Monoclinic HfZr2Ti2N5 from first principles

The starting structure is that of TiN (Fm-3m), with 1/5 of the Ti replaced by Hf and 2/5 of the Ti replaced by Zr in one ordered arrangement.

How was it computed?
We optimised the atoms and lattice with plane-wave PBE in VASP, keeping the symmetry. For comparison we relaxed it with the machine-learned potential MACE-MPA-0.

Computing times, on virtual CPUs of a shared server
Method | k-points | One run
PBE (VASP) | 9×9×7 | 2.5 min on 6 CPUs
SCAN (VASP) | 9×9×7 | 4.6 min on 12 CPUs
MACE-MPA-0 | n/a | under 1 s on 1 CPU
One run is the wall time to compute the 10-atom cell from scratch, at fixed geometry with those k-points, plus any analysis of its bands, orbitals and charges, which differs between methods.

The density of states is a broadened average over interpolated bands, and can be 20% or more from the value at the Fermi level itself. The k-mesh alone can make changes of about 3% in the density of states, so its trend here is hardly resolved.

Where are the atoms?
{"space_group": "C2/m (No. 12)", "abc_angstrom": [9.965, 4.474, 7.049], "angles": [90, 134.9, 90], "sites": [["N", "4i", 0.2059, 0, 0.6002], ["N", "4i", 0.4051, 0, 0.2084], ["N", "2a", 0, 0, 0], ["Ti", "4i", 0.3036, 0, 0.4054], ["Zr", "4i", 0.0963, 0, 0.7949], ["Hf", "2b", 0, 0.5, 0]]}

What does the calculation predict?
Formation energy (eV/atom): PBE gives −1.712, MACE-MPA-0 gives −1.730
Bulk modulus (GPa): MACE-MPA-0 gives 257
Density of states within 0.4 eV of E_F (states/eV per atom): PBE gives 0.40

What is known of its stability?
At 0 K, MACE-MPA-0 finds no imaginary vibration in a supercell of 80 atoms.